Relaxed structures: CsKAg4Cl4IBr

One point defect at a time was put into CsKAg4Cl4IBr: H interstitial; Li interstitial; O interstitial. The perfect cell has 24 atoms. Its lattice was held, and the atoms relaxed.

A neutral H interstitial in CsKAg4Cl4IBr (Pm), 24-atom cell, relaxed in PBEsol:
25
Lattice="-2.513 5.6814 -7.0007 -2.513 -5.6814 -7.0007 -6.5944 0 7.0167" pbc="T T T"
Br -3.924 1.311 -9.205
K -7.154 -1.362 -8.739
H -4.894 2.568 -8.205
Ag -10.838 0.084 -7.551
Ag -3.419 -0.302 -7.105
Ag -3.63 -3.192 -6.086
Cl -5.488 -1.245 -6.022
Ag -3.566 4.275 -5.936
Ag -2.302 1.642 -5.495
I -9.942 -1.42 -5.411
Cs -7.509 1.613 -4.865
Cl -4.326 -5.086 -4.603
Cs -7.439 -4.071 -4.244
Cl -4.234 2.29 -4.081
K -4.348 -0.501 -2.85
Cl -7.377 -1.001 -2.669
Cl -7.586 4.206 -2.717
Br -1.055 1.605 -1.648
Cl -6.169 -4.164 -0.991
Ag -8.564 2.819 -0.912
Ag -8.061 -2.409 -0.664
Cl -5.159 1.372 -0.572
Cl -3.025 -2.084 -0.439
Ag -7.378 0.362 -0.38
I -8.124 -1.57 2.04

A neutral Li interstitial in CsKAg4Cl4IBr (Pm), 24-atom cell, relaxed in PBEsol:
25
Lattice="-2.513 5.6814 -7.0007 -2.513 -5.6814 -7.0007 -6.5944 0 7.0167" pbc="T T T"
K -6.011 -1.307 -9.707
Br -3.832 1.186 -8.76
Li -8.238 -0.552 -7.218
Cl -8.283 1.755 -7.242
Ag -4.044 3.133 -6.671
Cl -6.012 -1.279 -6.544
Ag -3.679 -2.55 -6.309
Ag -3.72 0.313 -6.253
Ag -3.553 -5.517 -6.078
I -10.228 -1.239 -5.263
Cl -4.227 1.806 -4.297
Cl -4.248 -4.049 -4.181
Cs -7.536 1.649 -3.957
Cl -7.567 -1.66 -2.666
Cl -6.668 4.572 -2.311
K -4.519 -1.557 -2.127
Br -1.351 1.52 -1.61
Ag -8.913 4.694 -1.211
Cl -6.132 1.033 -0.791
Ag -8.119 -3.779 -0.696
Ag -8.052 -0.851 -0.418
Ag -8.16 2.207 -0.099
Cl -3.459 -1.08 0.703
I -8.267 -1.214 2.258
Cs -5.062 1.343 2.356

A neutral O interstitial in CsKAg4Cl4IBr (Pm), 24-atom cell, relaxed in PBEsol:
25
Lattice="-2.513 5.6814 -7.0007 -2.513 -5.6814 -7.0007 -6.5944 0 7.0167" pbc="T T T"
K -6.77 -1.447 -9.214
Br -3.61 1.297 -8.542
Ag -10.497 0.051 -7.993
Cl -8.326 1.411 -8.018
Ag -3.972 2.764 -6.251
Cl -5.78 -1.434 -6.189
Ag -3.646 -2.854 -6.125
Ag -3.629 -0.024 -6.136
I -9.894 -1.443 -4.758
Cs -7.341 1.448 -4.797
Cl -3.947 -4.411 -4.068
Cl -3.962 1.525 -4.07
Cl -7.304 4.241 -2.975
Cl -7.66 -1.425 -2.842
K -4.502 -1.421 -2.502
Br -1.099 1.507 -1.547
Cl -5.796 1.409 -0.992
Ag -7.988 2.741 -1.008
Ag -7.887 -2.853 -0.636
Ag -7.853 -0.028 -0.623
Cl -3.475 -1.431 0.373
Ag -1.443 0.039 0.749
O -8.675 4.232 0.679
I -7.885 -1.443 1.791
Cs -4.815 1.367 2.231
